Monoclinic Sc3As2Se from first principles

This crystal was built from Sc3As2Se (Immm) by rearranging the As and Se atoms into a pattern of space group C2/m.

The geometry is from r2SCAN (VASP, 450 eV cutoff) under symmetry constraints. Single-point runs followed with the hybrid HSE06 (VASP). Values from PBEsol (VASP) follow a separate relaxation.

Computing times, on virtual CPUs of a shared Intel Xeon server
Method | k-points | One run
r2SCAN (VASP) | 6×5×6 | 3.2 min on 6 CPUs
PBEsol (VASP) | 6×5×6 | 4.8 min on 2 CPUs
v2-sregTM (VASP) | 6×5×6 | 3.3 min on 4 CPUs
HSE06 (VASP) | 6×6×6 | 85 min on 16 CPUs
One run is the wall time to compute the 12-atom cell from scratch, at fixed geometry with those k-points, plus any analysis of its bands, orbitals and charges, which differs between methods. HSE06 (VASP) takes its exact exchange from every second k-point along each axis.

HSE06 tends to make a metal's bands too wide and its moments too large, so a GGA is often nearer to measurement. The density of states is a broadened average over interpolated bands, and can be 20% or more from the value at the Fermi level itself. The k-mesh alone can make changes of about 3% in the density of states, so its trend here is hardly resolved.

{"space_group": "C2/m (No. 12)", "abc_angstrom": [6.712, 11.612, 6.713], "angles": [90, 109.46, 90], "sites": [["Sc", "8j", 0.2509, 0.1632, 0.2422], ["Sc", "4i", 0.7399, 0, 0.2419], ["As", "2a", 0, 0, 0], ["As", "2d", 0, 0.5, 0.5], ["As", "4g", 0, 0.3313, 0], ["Se", "4h", 0, 0.1663, 0.5]]}

Method | Formation energy (eV/atom) | Volume per atom (Å³) | Density of states within 0.4 eV of E_F (states/eV per atom)
r2SCAN | −1.740 | 20.56 | 0.34
HSE06 | n/a | n/a | 0.26
PBEsol | −1.552 | 19.84 | 0.33

It has no band gap in r2SCAN, and the states at the Fermi level are mainly Sc d. It has none in HSE06 either. r2SCAN in the program GPAW has no result, as it didn't converge within the allowed steps. PBEsol in the program GPAW has no result, as it didn't converge within the allowed steps.

At 0 K, the machine-learned potential MACE-MPA-0 finds no imaginary vibration at the zone centre.